Cr2MoFe (R-3m)

This crystal was derived from V2MoFe (Fm-3m) by replacing V by Cr.

Our DFT code relaxed the cell in PBEsol, with our DFT code's soft PAW datasets, plane waves to 420 eV, Gaussian smearing of 0.1 eV. That geometry also served for all-electron LDA (FLEUR). A copy was also relaxed with the machine-learned potential MACE-MPA-0.

Computing times, on virtual CPUs of a shared AMD EPYC server
Method | k-points | One run
PBEsol (our DFT code) | 10×10×10 | 2.1 min on 1 CPU
LDA (FLEUR) | 10×10×10 | not given
r2SCAN (our DFT code) | 10×10×10 | 2.9 min on 1 CPU
MACE-MPA-0 | n/a | under 1 s on 1 CPU
PBEsol+DMFT (w2dynamics) | 14×14×14 | not given
One run is the wall time to compute the 8-atom cell from scratch, at fixed geometry with those k-points, plus any analysis of its bands, orbitals and charges, which differs between methods. DMFT's k-points and times are for primitive cells, which can have fewer atoms, and one run covers its bands and all the iterations of its loop.

The relaxed crystal lies within 0.1 Å of the higher symmetry Fm-3m. In a test of crystals so near a higher symmetry, about one in twenty had stopped over 1 meV per atom short of its minimum. The density of states is a broadened average over interpolated bands, and can be 20% or more from the value at the Fermi level itself. Bulk Cr2MoFe was computed with one antiparallel order, which can lower its symmetry. At its relaxed geometry under PBEsol, the parallel order ends within 15 meV per magnetic atom, so the true order is left open.

The crystal is trigonal (R-3m). Its 8-atom cell in fractional coordinates:
a, b, c = 4.109, 4.109, 7.061 Å; α, β, γ = 73.08°, 106.92°, 120°
Cr 0.6256 0.3744 0.8767
Cr 0.8744 0.1256 0.6233
Cr 0.1256 0.8744 0.3767
Cr 0.3744 0.6256 0.1233
Fe 0.25 0.75 0.75
Fe 0.75 0.25 0.25
Mo 0 0 0
Mo 0.5 0.5 0.5

Property | Method and value
Formation energy (eV/atom) | PBEsol gives 0.149, MACE-MPA-0 gives 0.158
Volume per atom (Å³) | PBEsol gives 12.16, MACE-MPA-0 gives 13.00
Bulk modulus (GPa) | PBEsol gives 251, MACE-MPA-0 gives 216
Density of states within 0.4 eV of E_F (states/eV per atom) | PBEsol gives 1.21, LDA gives 1.36
Shear modulus (GPa) | PBEsol gives 114, MACE-MPA-0 gives 98

It has no band gap in PBEsol, and the states at the Fermi level are mainly Cr d and Fe d. The hybrid HSE06 in our DFT code has no result, as its electronic state failed the program's own checks. Dynamical mean-field theory (PBEsol+DMFT in w2dynamics; U = 4.5 eV and J = 0.7 eV on Cr d; U = 6.6 eV and J = 0.82 eV on Fe d; U = 3.2 eV and J = 0.53 eV on Mo d) describes the paramagnet at 600 K. Such results depend on U and J. The paramagnet is a bad metal, in which d electrons of Fe scatter too strongly to form quasiparticles, so it has no mass enhancement. It has unscreened d moments of up to 1.4 μB.

At 0 K, PBEsol finds no imaginary vibration at the zone centre. In PBEsol it is unstable against its elements.